Relaxed structures: In5Ga3Te4Se4

Sheets with different numbers of layers were taken from layered In5Ga3Te4Se4, stacked as in the bulk. Each sheet stands free in vacuum, and its atoms and in-plane lattice relaxed.

In5Ga3Te4Se4 (Cm), relaxed in rVV10:
{"group": "Cm", "cell": {"a": 12.915, "b": 4.254, "c": 17.695, "beta": 96.67}, "sites": [["Ga", "2a", 0.0392, 0, 0.9376], ["Ga", "2a", 0.0548, 0.5, 0.4264], ["Ga", "2a", 0.2018, 0, 0.3145], ["In", "2a", 0.1993, 0.5, 0.822], ["In", "2a", 0.2909, 0, 0.1835], ["In", "2a", 0.2987, 0.5, 0.6839], ["In", "2a", 0.4594, 0.5, 0.0705], ["In", "2a", 0.4804, 0, 0.5618], ["Se", "2a", 0.0012, 0.5, 0.1665], ["Se", "2a", 0.2316, 0, 0.9217], ["Se", "2a", 0.2441, 0.5, 0.3996], ["Se", "2a", 0.2499, 0.5, 0.0878], ["Te", "2a", 0.0247, 0, 0.6731], ["Te", "2a", 0.2549, 0, 0.5718], ["Te", "2a", 0.4756, 0, 0.8455], ["Te", "2a", 0.4933, 0.5, 0.3341]]}

In5Ga3Te4Se4 (Cm), relaxed in r2SCAN+D3(BJ)-ATM:
{"group": "Cm", "cell": {"a": 13.025, "b": 4.129, "c": 17.754, "beta": 92.43}, "sites": [["Ga", "2a", 0.0358, 0, 0.9367], ["Ga", "2a", 0.057, 0.5, 0.4274], ["Ga", "2a", 0.2038, 0, 0.315], ["In", "2a", 0.1959, 0.5, 0.8205], ["In", "2a", 0.2914, 0, 0.1839], ["In", "2a", 0.2976, 0.5, 0.6832], ["In", "2a", 0.4599, 0.5, 0.0707], ["In", "2a", 0.4832, 0, 0.5624], ["Se", "2a", 0.2226, 0, 0.9166], ["Se", "2a", 0.241, 0.5, 0.3965], ["Se", "2a", 0.2559, 0.5, 0.0913], ["Se", "2a", 0.4957, 0, 0.1638], ["Te", "2a", 0.0012, 0, 0.3384], ["Te", "2a", 0.0184, 0, 0.6705], ["Te", "2a", 0.2626, 0, 0.5746], ["Te", "2a", 0.4781, 0, 0.8482]]}

A sheet of In5Ga3Te4Se4 (Cm), 1 layer, relaxed in r2SCAN+D3(BJ):
16
Lattice="21.4161 0 0 0 4.0886 0 0 0 16.7039" pbc="T T F"
Te 7.868 0 6.441
Te 2.021 2.044 6.405
Te 12.954 2.044 6.492
Se 18.336 0 6.613
Ga 1.211 0 7.938
Ga 12.137 0 8.014
In 6.702 2.044 7.997
In 17.308 2.044 7.952
In 3.979 2.044 8.532
Ga 14.765 2.044 8.51
In 20.126 0 8.652
In 9.645 0 8.751
Se 2.853 0 9.82
Se 13.914 0 9.751
Se 19.063 2.044 9.985
Te 8.449 2.044 10.298

A sheet of In5Ga3Te4Se4 (Cm), 1 layer, relaxed in rVV10:
16
Lattice="21.7861 0 0 0 4.1644 0 0 0 16.7039" pbc="T T F"
Te 8.009 0 6.407
Te 2.057 2.082 6.367
Te 13.17 2.082 6.453
Se 18.659 0 6.574
Ga 1.231 0 7.927
In 17.611 2.082 7.94
Ga 12.342 0 8.008
In 6.822 2.082 7.988
In 4.053 2.082 8.535
Ga 15.022 2.082 8.512
In 20.474 0 8.667
In 9.809 0 8.769
Se 14.153 0 9.787
Se 2.903 0 9.853
Se 19.387 2.082 10.025
Te 8.586 2.082 10.339

A sheet of In5Ga3Te4Se4 (Cm), 1 layer, relaxed in r2SCAN+D3(BJ)-ATM:
16
Lattice="21.4261 0 0 0 4.0901 0 0 0 16.7039" pbc="T T F"
Te 7.872 0 6.442
Te 2.019 2.045 6.407
Te 12.957 2.045 6.494
Se 18.345 0 6.614
Ga 1.211 0 7.94
Ga 12.142 0 8.017
In 6.705 2.045 7.996
In 17.316 2.045 7.952
In 3.982 2.045 8.529
Ga 14.773 2.045 8.507
In 20.135 0 8.653
In 9.65 0 8.752
Se 13.923 0 9.749
Se 2.857 0 9.818
Se 19.072 2.045 9.984
Te 8.452 2.045 10.297

A sheet of In5Ga3Te4Se4 (Cm), 2 layers, relaxed in r2SCAN+D3(BJ):
32
Lattice="21.7133 0 0 0 4.0994 0 0 0 21.6211" pbc="T T F"
Te 13.362 2.05 5.938
Te 7.82 0 6.09
Te 1.998 2.05 6.385
Se 18.719 0 6.519
Ga 12.4 0 7.365
In 6.809 2.05 7.769
In 17.598 2.05 7.775
Ga 1.234 0 7.936
In 9.902 0 8.093
Ga 15.013 2.05 8.094
In 4.092 2.05 8.392
In 20.435 0 8.627
Se 14.044 0 9.228
Se 2.985 0 9.689
Te 8.885 2.05 9.767
Se 19.26 2.05 9.88
Te 6.038 0 11.52
Se 0.709 2.05 11.597
Te 16.707 0 11.934
Te 12.103 2.05 11.931
In 21.362 0 12.915
Ga 5.125 2.05 12.993
In 10.757 0 13.323
In 7.982 0 13.64
Ga 18.834 0 13.584
In 2.567 2.05 13.554
Ga 16.132 2.05 13.566
In 13.667 2.05 14.397
Se 1.492 0 14.877
Se 6.766 2.05 14.868
Se 18.179 2.05 14.95
Te 12.298 0 15.785

A sheet of In5Ga3Te4Se4 (Cm), 2 layers, relaxed in rVV10:
32
Lattice="22.2925 0 0 0 4.1992 0 0 0 21.6211" pbc="T T F"
Te 8.067 0 6.212
Te 13.636 2.1 6.154
Te 2.028 2.1 6.35
Se 19.13 0 6.588
Ga 12.689 0 7.629
Ga 1.245 0 7.921
In 6.955 2.1 7.86
In 18.043 2.1 7.915
In 10.123 0 8.324
Ga 15.407 2.1 8.283
In 4.161 2.1 8.401
In 20.98 0 8.648
Se 14.442 0 9.47
Se 3.029 0 9.726
Te 9.007 2.1 9.97
Se 19.845 2.1 9.979
Te 6.128 0 11.439
Se 0.796 2.1 11.535
Te 17.276 0 11.697
Te 12.352 2.1 11.711
In 21.991 0 12.865
Ga 5.263 2.1 12.974
In 11.034 0 13.177
Ga 16.606 2.1 13.32
In 8.202 0 13.526
Ga 19.388 0 13.465
In 2.66 2.1 13.57
In 14.076 2.1 14.136
Se 7.003 2.1 14.82
Se 18.637 2.1 14.819
Se 1.549 0 14.897
Te 12.736 0 15.594

A sheet of In5Ga3Te4Se4 (Cm), 2 layers, relaxed in r2SCAN+D3(BJ)-ATM:
32
Lattice="21.7294 0 0 0 4.1038 0 0 0 21.6211" pbc="T T F"
Te 13.371 2.052 5.932
Te 7.815 0 6.094
Te 1.993 2.052 6.397
Se 18.732 0 6.524
Ga 12.408 0 7.357
In 6.811 2.052 7.776
In 17.608 2.052 7.775
Ga 1.23 0 7.948
In 9.909 0 8.086
Ga 15.021 2.052 8.088
In 4.093 2.052 8.4
In 20.445 0 8.635
Se 14.053 0 9.22
Se 2.988 0 9.697
Te 8.899 2.052 9.764
Se 19.267 2.052 9.883
Te 6.051 0 11.511
Se 0.702 2.052 11.593
Te 16.718 0 11.941
Te 12.115 2.052 11.937
In 21.378 0 12.915
Ga 5.134 2.052 12.981
In 10.768 0 13.327
In 2.573 2.052 13.539
In 7.991 0 13.635
Ga 18.849 0 13.586
Ga 16.146 2.052 13.573
In 13.68 2.052 14.404
Se 1.505 0 14.865
Se 6.772 2.052 14.858
Se 18.196 2.052 14.951
Te 12.31 0 15.789
